Crystal record: Pt9CuZn2 (P4/mmm)

The starting structure is a calculated one from the Alexandria database (agm005838157).

We optimised the atoms and lattice with plane-wave r2SCAN in our DFT code, keeping the symmetry. For comparison we relaxed it with PBEsol (our DFT code) and the machine-learned potential PET-OMAD-S.

Computing times, on virtual CPUs of a shared AMD EPYC server
Method | k-points | One run
r2SCAN (our DFT code) | 9×9×3 | 62 s on 1 CPU
r2SCAN (VASP) | 9×9×3 | not given
PBEsol (our DFT code) | 9×9×3 | 48 s on 1 CPU
r2SCAN+SOC (our DFT code) | 9×9×3 | 84 s on 2 CPUs
HSE06 (our DFT code) | 9×9×3 | 40 s on 12 CPUs
PET-OMAD-S | n/a | under 1 s on 1 CPU
One run is the wall time to compute the 12-atom cell from scratch, at fixed geometry with those k-points, plus any analysis of its bands, orbitals and charges, which differs between methods.

The density of states is a broadened average over interpolated bands, and can be 20% or more from the value at the Fermi level itself.

The crystal is tetragonal (P4/mmm). Its primitive cell in JSON:
{"lattice_angstrom": [[3.8904, 0.0, 0.0], [0.0, 3.8904, 0.0], [0.0, 0.0, 11.6331]], "species": ["Cu", "Zn", "Zn", "Pt", "Pt", "Pt", "Pt", "Pt", "Pt", "Pt", "Pt", "Pt"], "fractional": [[0.5, 0.5, 0.0], [0.5, 0.5, 0.3327], [0.5, 0.5, 0.6673], [0.0, 0.0, 0.0], [0.0, 0.5, 0.5], [0.5, 0.0, 0.5], [0.0, 0.0, 0.3326], [0.0, 0.0, 0.6674], [0.0, 0.5, 0.1654], [0.0, 0.5, 0.8346], [0.5, 0.0, 0.1654], [0.5, 0.0, 0.8346]]}

Property | Method and value
Formation energy (eV/atom) | r2SCAN gives −0.287, PBEsol gives −0.248, PET-OMAD-S gives −0.251
Bulk modulus (GPa) | PBEsol gives 250, PET-OMAD-S gives 224
Density of states within 0.4 eV of E_F (states/eV per atom) | r2SCAN gives 0.74, PBEsol gives 0.77
Shear modulus (GPa) | PBEsol gives 82, PET-OMAD-S gives 72

At 0 K, PBEsol finds no imaginary vibration at the zone centre.